Magnetic moments of Na2CoVF7 (C2/m)

The starting structure is that of Na2NiCrF7 (Imma), with Ni replaced by Co, and Cr replaced by V.

Method
VASP relaxed the atoms and the lattice in PBE+U, with PBE PAW potentials (F, Na_pv, V_pv, Co), a 520 eV cutoff, Gaussian smearing of 0.05 eV, U = 3.25 eV on V d, U = 3.32 eV on Co d and 4×4×4 k-points along the computed cell's own vectors. r2SCAN was run once at that geometry, with no U, from the same starting spins. The spins are collinear and spin–orbit coupling is left out, so no moment has an orbital part. An atom's moment is the part within a sphere round it, so the atoms' moments needn't add up to the cell's. In a test, such moments on V to Ni lay typically 0.2 to 0.4 μB from measured ordered moments. In a test, a search of spin orders like the one below ended with antiparallel spins for three in four known antiferromagnets, and with parallel ones for seven in eight ferromagnets.

Computing times, on virtual CPUs of a shared server
Method | k-points | Work | Runs | Total CPU time
PBE+U (VASP) | 4×4×4 | 1 cell of 22 atoms, relaxed | 6 | 25 h
r2SCAN (VASP) | 4×4×4 | 1 cell of 22 atoms, fixed geometry | 1 | 28 h
A total includes any relaxation, mostly from another method's geometry, and further runs for band edges, spin states, other properties or references, whose cells and meshes can differ.

The relaxed crystal lies within 0.1 Å of the higher symmetry Imma. In a test of crystals so near a higher symmetry, about one in twenty had stopped over 1 meV per atom short of its minimum. The PBE+U formation energy is against the pure elements, each relaxed by the same method but with no U on V or Co. It includes the fitted corrections of Wang et al. (2021) that the Materials Project uses: −0.462 eV for each F, −1.700 eV for each V and −1.638 eV for each Co. In a test on known compounds, such values lay typically 0.05 eV per atom from measured enthalpies, and over 0.18 in one case of ten. It doesn't show whether the crystal is stable against other compounds.

Structure
The crystal is monoclinic, C2/m (No. 12), with a = 13.004 Å, b = 7.367 Å, c = 7.593 Å, β = 125.7°. These and the sites are of the conventional cell, and the computed one has 22 atoms.

Element | Site | Position | Spin moment in PBE+U (μB) | Spin moment in r2SCAN (μB)
F | 4i | 0.0911, 0, 0.8217 | 0.00 | 0.00
F | 4i | 0.2523, 0, 0.3977 | 0.06 | 0.08
F | 8j | 0.1163, 0.1999, 0.5561 | 0.02 | 0.02
F | 8j | 0.1150, 0.2979, 0.1780 | 0.03 | 0.04
F | 4i | 0.4097, 0, 0.1388 | 0.00 | 0.00
Na | 2d | 0, 1/2, 1/2 | 0.00 | 0.00
Na | 2a | 0, 0, 0 | 0.00 | 0.00
Na | 4e | 1/4, 1/4, 0 | 0.00 | 0.00
V | 2b | 0, 1/2, 0 | 1.91 | 1.87
V | 2c | 0, 0, 1/2 | −1.88 | −1.85
Co | 4f | 1/4, 1/4, 1/2 | 2.80 | 2.77

Results
Net spin moment of the 22-atom cell: PBE+U gives 6.00 μB, r2SCAN gives 6.00 μB
Formation energy: PBE+U gives −2.939 eV/atom
Volume: PBE+U gives 13.43 Å³ per atom

In PBE+U the state given has antiparallel spins that don't cancel, and a gap at the computed k-points. Its spins started with sizes of 3 μB on V and 4 μB on Co. The crystal was first relaxed from a start with parallel spins, and two other patterns of signs were then tried at that geometry. The lower lay 4 meV per atom of Co or V below the first state, so it was relaxed in its turn and is the one given. The first had parallel spins, with a net moment of 10.00 μB for this cell. So small a difference leaves the true order open. The relaxation kept the symmetry of the atoms and their starting spins. Any distortions of under 0.02 Å were then averaged out. The crystal started in the space group Imma and ended in C2/m. That change may belong to this one state at 0 K, and need not be seen in a sample.